Relaxed structures: Hf4ZrC4

In Hf4ZrC4, one C atom in 16 was replaced by N, Si or P. All runs used one cell of 36 atoms, in which the atoms and the lattice relaxed.

N substituting for C in Hf4ZrC4 (I4/m), 1 in 16, relaxed in r2SCAN:
36
Lattice="-0.0043 7.3852 -4.6109 7.3868 -0.0043 4.6109 7.3868 -0.0043 -4.6109" pbc="T T T"
Hf 6.57 5.068 -6.92
Hf 9.695 6.563 -6.916
C 8.119 2.201 -4.611
Hf 6.005 2.873 -4.611
Hf 8.766 4.505 -4.611
C 6.65 5.18 -4.611
Hf 4.516 6.018 -4.611
Hf 11.89 5.997 -4.611
C 2.217 6.659 -4.611
C 9.588 6.651 -4.611
Zr 7.393 7.379 -4.611
Hf 5.072 0.814 -2.313
C 2.969 1.478 -2.297
C 10.356 1.474 -2.314
Hf 8.2 2.305 -2.306
C 13.287 2.947 -2.312
C 5.9 2.952 -2.299
Zr 3.69 3.695 -2.312
Zr 11.077 3.69 -2.299
C 1.481 4.421 -2.307
C 8.868 4.416 -2.304
Hf 6.57 5.068 -2.302
C 4.426 5.912 -2.314
C 11.813 5.908 -2.297
Hf 9.695 6.563 -2.306
N 5.169 0.718 0
C 12.56 0.726 0
Hf 2.868 1.382 0
Hf 10.261 1.377 0
C 8.106 2.198 0
Hf 6.001 2.866 0
Hf 8.766 4.501 0
C 6.648 5.164 0
Zr 7.381 7.376 0
Hf 5.072 0.814 2.313
Hf 8.2 2.305 2.306

N substituting for C in Hf4ZrC4 (I4/m), 1 in 16, relaxed in PBEsol:
36
Lattice="-0.0044 7.326 -4.5821 7.3267 -0.0044 4.5821 7.3267 -0.0044 -4.5821" pbc="T T T"
Hf 6.523 5.035 -6.877
Hf 9.607 6.518 -6.873
C 8.053 2.185 -4.582
Hf 5.947 2.857 -4.582
Hf 8.703 4.462 -4.582
C 6.597 5.136 -4.582
Hf 11.787 5.941 -4.582
Hf 4.472 5.964 -4.582
C 2.199 6.605 -4.582
C 9.512 6.597 -4.582
Zr 7.33 7.321 -4.582
Hf 5.039 0.801 -2.296
C 2.944 1.465 -2.284
C 10.271 1.461 -2.298
Hf 8.126 2.277 -2.292
C 5.854 2.929 -2.285
C 13.181 2.925 -2.297
Zr 3.66 3.665 -2.297
Zr 10.987 3.661 -2.285
C 1.467 4.386 -2.292
C 8.793 4.381 -2.29
Hf 6.523 5.035 -2.287
C 4.389 5.865 -2.298
C 11.716 5.86 -2.284
Hf 9.607 6.518 -2.292
N 5.126 0.713 0
C 12.458 0.719 0
Hf 2.855 1.378 0
Hf 10.185 1.374 0
C 8.042 2.183 0
Hf 5.942 2.846 0
Hf 8.703 4.458 0
C 6.594 5.122 0
Zr 7.321 7.318 0
Hf 5.039 0.801 2.296
Hf 8.126 2.277 2.292

Si substituting for C in Hf4ZrC4 (I4/m), 1 in 16, relaxed in r2SCAN:
36
Lattice="0.0169 7.4415 -4.6611 7.4774 0.017 4.6611 7.4774 0.017 -4.6611" pbc="T T T"
Hf 6.661 5.143 -6.974
Hf 9.849 6.624 -6.99
C 8.2 2.25 -4.661
Hf 6.096 2.937 -4.661
Hf 8.883 4.548 -4.661
C 6.755 5.211 -4.661
Hf 4.526 5.878 -4.661
Hf 12.058 6.067 -4.661
C 2.224 6.691 -4.661
C 9.765 6.714 -4.661
Zr 7.623 7.407 -4.661
Hf 5.117 0.852 -2.469
Zr 11.228 3.728 -2.395
C 2.983 1.502 -2.348
C 10.46 1.519 -2.313
Hf 8.301 2.364 -2.32
C 5.995 3.016 -2.348
C 13.472 3.033 -2.313
Zr 3.751 3.712 -2.266
C 1.517 4.463 -2.325
C 8.995 4.48 -2.336
Hf 6.661 5.143 -2.348
C 4.481 5.932 -2.313
C 11.959 5.949 -2.348
Hf 9.849 6.624 -2.332
Si 5.239 0.78 0
C 12.7 0.778 0
Hf 2.778 1.398 0
Hf 10.372 1.423 0
C 8.252 2.275 0
Hf 6.177 3.066 0
Hf 8.902 4.574 0
C 6.777 5.253 0
Zr 7.484 7.45 0
Hf 8.301 2.364 2.32
Hf 5.117 0.852 2.469

Si substituting for C in Hf4ZrC4 (I4/m), 1 in 16, relaxed in PBEsol:
36
Lattice="0.0164 7.3782 -4.6297 7.4164 0.0165 4.6297 7.4164 0.0165 -4.6297" pbc="T T T"
Hf 6.615 5.109 -6.928
Hf 9.761 6.575 -6.944
C 8.128 2.232 -4.63
Hf 6.034 2.919 -4.63
Hf 8.818 4.502 -4.63
C 6.699 5.169 -4.63
Hf 4.479 5.815 -4.63
Hf 11.954 6.007 -4.63
C 2.211 6.635 -4.63
C 9.691 6.655 -4.63
Zr 7.569 7.343 -4.63
Zr 14.841 7.405 -4.63
Hf 5.084 0.836 -2.454
Zr 11.136 3.695 -2.379
C 2.959 1.485 -2.328
C 10.375 1.502 -2.301
Hf 8.223 2.334 -2.304
C 5.945 2.988 -2.329
C 13.362 3.004 -2.301
Zr 3.719 3.679 -2.251
C 1.503 4.425 -2.31
C 8.919 4.441 -2.32
Hf 6.615 5.109 -2.332
C 4.447 5.886 -2.299
C 11.863 5.903 -2.33
Hf 9.761 6.575 -2.315
Si 5.196 0.77 0
C 12.594 0.771 0
Hf 2.756 1.399 0
Hf 10.297 1.421 0
C 8.181 2.253 0
Hf 6.117 3.05 0
Hf 8.837 4.526 0
C 6.722 5.209 0
Hf 8.223 2.334 2.304
Hf 5.084 0.836 2.454

P substituting for C in Hf4ZrC4 (I4/m), 1 in 16, relaxed in r2SCAN:
36
Lattice="0.0105 7.4368 -4.6548 7.4631 0.0105 4.6548 7.4631 0.0105 -4.6548" pbc="T T T"
Hf 6.648 5.125 -6.972
Hf 9.822 6.612 -6.979
C 8.183 2.239 -4.655
Hf 6.081 2.923 -4.655
Hf 8.865 4.54 -4.655
C 6.738 5.207 -4.655
Hf 4.523 5.896 -4.655
Hf 12.031 6.056 -4.655
C 2.224 6.692 -4.655
C 9.737 6.703 -4.655
Zr 7.591 7.4 -4.655
Zr 14.927 7.451 -4.655
Hf 5.102 0.847 -2.45
Zr 11.198 3.728 -2.37
C 2.983 1.499 -2.339
C 10.446 1.509 -2.316
Hf 8.287 2.354 -2.322
C 5.975 3.006 -2.338
C 13.438 3.016 -2.316
Zr 3.735 3.717 -2.285
C 1.511 4.456 -2.325
C 8.974 4.466 -2.33
Hf 6.648 5.125 -2.337
C 4.472 5.935 -2.319
C 11.936 5.945 -2.336
Hf 9.822 6.612 -2.331
P 5.226 0.765 0
C 12.678 0.764 0
Hf 2.792 1.393 0
Hf 10.352 1.411 0
C 8.222 2.256 0
Hf 6.149 3.034 0
Hf 8.878 4.563 0
C 6.754 5.241 0
Hf 8.287 2.354 2.322
Hf 5.102 0.847 2.45

P substituting for C in Hf4ZrC4 (I4/m), 1 in 16, relaxed in PBEsol:
36
Lattice="0.0098 7.3743 -4.6244 7.4022 0.0098 4.6244 7.4022 0.0098 -4.6244" pbc="T T T"
Hf 6.6 5.091 -6.927
Hf 9.733 6.564 -6.934
C 8.112 2.222 -4.624
Hf 6.02 2.904 -4.624
Hf 8.8 4.496 -4.624
C 6.682 5.163 -4.624
Hf 4.478 5.839 -4.624
Hf 11.928 5.997 -4.624
C 2.209 6.635 -4.624
C 9.661 6.644 -4.624
Zr 7.532 7.338 -4.624
Zr 14.806 7.39 -4.624
Hf 5.069 0.831 -2.432
Zr 11.106 3.694 -2.355
C 2.957 1.483 -2.322
C 10.36 1.493 -2.303
Hf 8.21 2.324 -2.307
C 5.926 2.979 -2.322
C 13.328 2.989 -2.302
Zr 3.704 3.685 -2.269
C 1.496 4.418 -2.31
C 8.898 4.428 -2.315
Hf 6.6 5.091 -2.322
C 4.437 5.887 -2.304
C 11.839 5.897 -2.32
Hf 9.733 6.564 -2.315
P 5.184 0.755 0
C 12.574 0.757 0
Hf 2.775 1.392 0
Hf 10.277 1.407 0
C 8.154 2.236 0
Hf 6.089 3.014 0
Hf 8.812 4.515 0
C 6.699 5.198 0
Hf 8.21 2.324 2.307
Hf 5.069 0.831 2.432
